Relaxed structures: AlP

In AlP, a fraction x of the P atoms was replaced by As. Every composition used one cell of 8 atoms with 4 of these sites, and the atoms and the lattice relaxed.

Al4AsP3 (P-43m), relaxed in PBEsol (VASP):
{"group": "P-43m", "cell": {"a": 5.522}, "sites": [["Al", "4e", 0.2543, 0.2543, 0.2543], ["As", "1a", 0, 0, 0], ["P", "3c", 0, 0.5, 0.5]]}

Al2AsP (P-4m2), relaxed in PBEsol (VASP):
{"group": "P-4m2", "cell": {"a": 3.941, "c": 5.575}, "sites": [["Al", "2g", 0, 0.5, 0.2588], ["As", "1b", 0.5, 0.5, 0], ["P", "1d", 0, 0, 0.5]]}

Al2AsP (P-4m2), relaxed in SCAN (GPAW):
{"group": "P-4m2", "cell": {"a": 3.939, "c": 5.572}, "sites": [["Al", "2g", 0, 0.5, 0.2583], ["As", "1b", 0.5, 0.5, 0], ["P", "1d", 0, 0, 0.5]]}

Al2AsP (P-4m2), relaxed in PBE (CP2K):
{"group": "P-4m2", "cell": {"a": 3.976, "c": 5.627}, "sites": [["Al", "2g", 0, 0.5, 0.259], ["As", "1b", 0.5, 0.5, 0], ["P", "1d", 0, 0, 0.5]]}

Al4As3P (P-43m), relaxed in PBEsol (VASP):
{"group": "P-43m", "cell": {"a": 5.627}, "sites": [["Al", "4e", 0.2544, 0.2544, 0.7456], ["As", "3d", 0, 0, 0.5], ["P", "1b", 0.5, 0.5, 0.5]]}

AlAs (F-43m), relaxed in PBE (CP2K):
{"group": "F-43m", "cell": {"a": 5.744}, "sites": [["Al", "4a", 0, 0, 0], ["As", "4d", 0.25, 0.25, 0.75]]}
